Crystal record: Y3Hg2Ga (P4/mmm)

Y3Hg2Ga was modelled from Y3Au2Ga (P4/mmm) by replacing Au by Hg.

r2SCAN: meta-GGA DFT (our DFT code), gave the structure
HSE06: hybrid DFT (our DFT code), relaxed for itself
PBEsol: plane-wave DFT (our DFT code), relaxed for itself
PET-OMat-S: machine-learned potential, relaxed for itself

Computing times, on virtual CPUs of a shared AMD EPYC server
Method | k-points | One run
r2SCAN (our DFT code) | 10×10×3 | 32 s on 1 CPU
r2SCAN (VASP) | 10×10×3 | not given
PBEsol (our DFT code) | 10×10×3 | 26 s on 1 CPU
r2SCAN+D3(BJ) (our DFT code) | 10×10×3 | 25 s on 1 CPU
mBEEF (VASP) | 10×10×3 | not given
HSE06 (our DFT code) | 8×8×3 | 34 s on 4 CPUs
HSE12s (our DFT code) | 8×8×3 | 38 s on 4 CPUs
PET-OMat-S | n/a | under 1 s on 1 CPU
One run is the wall time to compute the 6-atom cell from scratch, at fixed geometry with those k-points, plus any analysis of its bands, orbitals and charges, which differs between methods.

HSE06 tends to make a metal's bands too wide and its moments too large, so a GGA is often nearer to measurement. The density of states is a broadened average over interpolated bands, and can be 20% or more from the value at the Fermi level itself.

The crystal is tetragonal (P4/mmm). Its primitive cell in extended XYZ format, in Å:
6
Lattice="3.6424 0 0 0 0 -3.6424 0 11.1055 0" pbc="T T T"
Ga 1.821 5.553 -1.821
Y 0 0 0
Y 0 3.797 0
Y 0 7.309 0
Hg 1.821 1.885 -1.821
Hg 1.821 9.221 -1.821

Formation energy (eV/atom): r2SCAN gives −0.626, HSE06 gives −0.633, PBEsol gives −0.620, PET-OMat-S gives −0.552
Volume per atom (Å³): r2SCAN gives 24.56, HSE06 gives 24.72, PBEsol gives 23.76, PET-OMat-S gives 24.87
Bulk modulus (GPa): HSE06 gives 69, PBEsol gives 73, PET-OMat-S gives 63
Density of states at E_F (states/eV per atom): r2SCAN gives 0.70, HSE06 gives 0.53, PBEsol gives 0.93
Shear modulus (GPa): PBEsol gives 31, PET-OMat-S gives 28
Debye temperature from elasticity (K): PBEsol gives 219, PET-OMat-S gives 209
Highest phonon at Γ (cm⁻¹): r2SCAN gives 153, PBEsol gives 153, PET-OMat-S gives 146

It has no band gap in r2SCAN, and the states at the Fermi level are mainly Y d. It has none in HSE06 or HSE12s either.

At 0 K, r2SCAN finds no imaginary vibration at the zone centre.